Relaxed structures: KCdP

In KCdP, every K atom was replaced by Na, Rb or Cs. Each began in the structure of KCdP, and the atoms and the lattice relaxed within its symmetry.

KCdP (P63/mmc), relaxed in PBEsol (Quantum ESPRESSO):
{"group": "P6_3/mmc", "cell": {"a": 4.36, "c": 9.859}, "sites": [["Cd", "2c", "1/3", "2/3", 0.25], ["K", "2a", 0, 0, 0], ["P", "2d", "1/3", "2/3", 0.75]]}

KCdP (P63/mmc), relaxed in PBEsol+D3(BJ) (VASP):
{"group": "P6_3/mmc", "cell": {"a": 4.33, "c": 9.417}, "sites": [["Cd", "2c", "1/3", "2/3", 0.25], ["K", "2a", 0, 0, 0], ["P", "2d", "1/3", "2/3", 0.75]]}

KCdP (P63/mmc), relaxed in GAM (VASP):
{"group": "P6_3/mmc", "cell": {"a": 4.451, "c": 10.264}, "sites": [["Cd", "2c", "1/3", "2/3", 0.25], ["K", "2a", 0, 0, 0], ["P", "2d", "1/3", "2/3", 0.75]]}

NaCdP (P63/mmc), unstable to distortion according to a learned potential, relaxed in r2SCAN (VASP):
{"group": "P6_3/mmc", "cell": {"a": 4.362, "c": 8.169}, "sites": [["Cd", "2c", "1/3", "2/3", 0.25], ["Na", "2a", 0, 0, 0], ["P", "2d", "1/3", "2/3", 0.75]]}

NaCdP (P63/mmc), unstable to distortion according to a learned potential, relaxed in PBEsol+D3(BJ) (VASP) (doubtful: it relaxed to a cell whose proportions differ from the given one's by over 8%):
{"group": "P6_3/mmc", "cell": {"a": 4.33, "c": 7.427}, "sites": [["Cd", "2c", "1/3", "2/3", 0.25], ["Na", "2a", 0, 0, 0], ["P", "2d", "1/3", "2/3", 0.75]]}

NaCdP (P63/mmc), unstable to distortion according to a learned potential, relaxed in GAM (VASP):
{"group": "P6_3/mmc", "cell": {"a": 4.397, "c": 8.752}, "sites": [["Cd", "2c", "1/3", "2/3", 0.25], ["Na", "2a", 0, 0, 0], ["P", "2d", "1/3", "2/3", 0.75]]}

RbCdP (P63/mmc), relaxed in PBEsol+D3(BJ) (VASP):
{"group": "P6_3/mmc", "cell": {"a": 4.342, "c": 10.194}, "sites": [["Cd", "2c", "1/3", "2/3", 0.25], ["P", "2d", "1/3", "2/3", 0.75], ["Rb", "2a", 0, 0, 0]]}

RbCdP (P63/mmc), relaxed in GAM (VASP):
{"group": "P6_3/mmc", "cell": {"a": 4.477, "c": 10.938}, "sites": [["Cd", "2c", "1/3", "2/3", 0.25], ["P", "2d", "1/3", "2/3", 0.75], ["Rb", "2a", 0, 0, 0]]}

CsCdP (P63/mmc), relaxed in PBEsol+D3(BJ) (VASP):
{"group": "P6_3/mmc", "cell": {"a": 4.349, "c": 11.045}, "sites": [["Cd", "2c", "1/3", "2/3", 0.25], ["Cs", "2a", 0, 0, 0], ["P", "2d", "1/3", "2/3", 0.75]]}

CsCdP (P63/mmc), relaxed in GAM (VASP):
{"group": "P6_3/mmc", "cell": {"a": 4.515, "c": 11.85}, "sites": [["Cd", "2c", "1/3", "2/3", 0.25], ["Cs", "2a", 0, 0, 0], ["P", "2d", "1/3", "2/3", 0.75]]}

RbCdP (P63/mmc), held on the lattice of KCdP, relaxed in HSE06 (VASP):
{"group": "P6_3/mmc", "cell": {"a": 4.402, "c": 10.087}, "sites": [["Cd", "2c", "1/3", "2/3", 0.25], ["P", "2d", "1/3", "2/3", 0.75], ["Rb", "2a", 0, 0, 0]]}

RbCdP (P63/mmc), held on the lattice of KCdP, relaxed in PBEsol (Quantum ESPRESSO):
{"group": "P6_3/mmc", "cell": {"a": 4.36, "c": 9.859}, "sites": [["Cd", "2c", "1/3", "2/3", 0.25], ["P", "2d", "1/3", "2/3", 0.75], ["Rb", "2a", 0, 0, 0]]}

RbCdP (P63/mmc), held on the lattice of KCdP, relaxed in PBEsol+D3(BJ) (VASP):
{"group": "P6_3/mmc", "cell": {"a": 4.33, "c": 9.416}, "sites": [["Cd", "2c", "1/3", "2/3", 0.25], ["P", "2d", "1/3", "2/3", 0.75], ["Rb", "2a", 0, 0, 0]]}

RbCdP (P63/mmc), held on the lattice of KCdP, relaxed in GAM (VASP):
{"group": "P6_3/mmc", "cell": {"a": 4.451, "c": 10.264}, "sites": [["Cd", "2c", "1/3", "2/3", 0.25], ["P", "2d", "1/3", "2/3", 0.75], ["Rb", "2a", 0, 0, 0]]}
